Relaxed structures: NiZnAs

In NiZnAs, one Ni atom in 8 was replaced by Co, Pd or Ag. All runs used one cell of 24 atoms, in which the atoms and the lattice relaxed.

NiZnAs (F-43m), relaxed in PBEsol (our DFT code):
{"group": "F-43m", "cell": {"a": 5.596}, "sites": [["As", "4c", 0.25, 0.25, 0.25], ["Ni", "4a", 0, 0, 0], ["Zn", "4d", 0.25, 0.25, 0.75]]}

NiZnAs (F-43m), relaxed in TM (VASP):
{"group": "F-43m", "cell": {"a": 5.58}, "sites": [["As", "4c", 0.25, 0.25, 0.25], ["Ni", "4a", 0, 0, 0], ["Zn", "4d", 0.25, 0.25, 0.75]]}

Co substituting for Ni in NiZnAs (F-43m), 1 in 8, relaxed in r2SCAN (our DFT code):
{"group": "F-43m", "cell": {"a": 11.214}, "sites": [["As", "16e", 0.1231, 0.1231, 0.8769], ["As", "16e", 0.1246, 0.1246, 0.3754], ["Co", "4a", 0, 0, 0], ["Ni", "4b", 0, 0, 0.5], ["Ni", "24g", 0.0008, 0.25, 0.75], ["Zn", "16e", 0.1251, 0.1251, 0.6251], ["Zn", "16e", 0.1259, 0.1259, 0.1259]]}

Co substituting for Ni in NiZnAs (F-43m), 1 in 8, relaxed in PBEsol (our DFT code):
{"group": "F-43m", "cell": {"a": 11.185}, "sites": [["As", "16e", 0.1231, 0.1231, 0.8769], ["As", "16e", 0.1247, 0.1247, 0.3753], ["Co", "4a", 0, 0, 0], ["Ni", "4b", 0, 0, 0.5], ["Ni", "24g", 0.0005, 0.25, 0.75], ["Zn", "16e", 0.1252, 0.1252, 0.6252], ["Zn", "16e", 0.1256, 0.1256, 0.1256]]}

Pd substituting for Ni in NiZnAs (F-43m), 1 in 8, relaxed in r2SCAN (our DFT code):
{"group": "F-43m", "cell": {"a": 11.319}, "sites": [["As", "16e", 0.125, 0.125, 0.375], ["As", "16e", 0.1307, 0.1307, 0.8693], ["Ni", "4b", 0, 0, 0.5], ["Ni", "24g", 0.001, 0.25, 0.75], ["Pd", "4a", 0, 0, 0], ["Zn", "16e", 0.1244, 0.1244, 0.6244], ["Zn", "16e", 0.1295, 0.1295, 0.1295]]}

Pd substituting for Ni in NiZnAs (F-43m), 1 in 8, relaxed in PBEsol (our DFT code):
{"group": "F-43m", "cell": {"a": 11.274}, "sites": [["As", "16e", 0.1249, 0.1249, 0.3751], ["As", "16e", 0.1304, 0.1304, 0.8696], ["Ni", "4b", 0, 0, 0.5], ["Ni", "24g", 0.0009, 0.25, 0.75], ["Pd", "4a", 0, 0, 0], ["Zn", "16e", 0.1244, 0.1244, 0.6244], ["Zn", "16e", 0.1294, 0.1294, 0.1294]]}

Pd substituting for Ni in NiZnAs (F-43m), 1 in 8, relaxed in TM (VASP):
{"group": "F-43m", "cell": {"a": 11.247}, "sites": [["As", "16e", 0.1246, 0.1246, 0.3754], ["As", "16e", 0.1303, 0.1303, 0.8697], ["Ni", "4b", 0, 0, 0.5], ["Ni", "24g", 0.001, 0.25, 0.75], ["Pd", "4a", 0, 0, 0], ["Zn", "16e", 0.125, 0.125, 0.625], ["Zn", "16e", 0.1314, 0.1314, 0.1314]]}

Ag substituting for Ni in NiZnAs (F-43m), 1 in 8, relaxed in r2SCAN (our DFT code):
{"group": "F-43m", "cell": {"a": 11.366}, "sites": [["Ag", "4a", 0, 0, 0], ["As", "16e", 0.1248, 0.1248, 0.3752], ["As", "16e", 0.1332, 0.1332, 0.8668], ["Ni", "4b", 0, 0, 0.5], ["Ni", "24g", 0.0015, 0.25, 0.75], ["Zn", "16e", 0.1241, 0.1241, 0.6241], ["Zn", "16e", 0.1329, 0.1329, 0.1329]]}

Ag substituting for Ni in NiZnAs (F-43m), 1 in 8, relaxed in PBEsol (our DFT code):
{"group": "F-43m", "cell": {"a": 11.317}, "sites": [["Ag", "4a", 0, 0, 0], ["As", "16e", 0.1247, 0.1247, 0.3753], ["As", "16e", 0.133, 0.133, 0.867], ["Ni", "4b", 0, 0, 0.5], ["Ni", "24g", 0.0013, 0.25, 0.75], ["Zn", "16e", 0.1239, 0.1239, 0.6239], ["Zn", "16e", 0.1323, 0.1323, 0.1323]]}
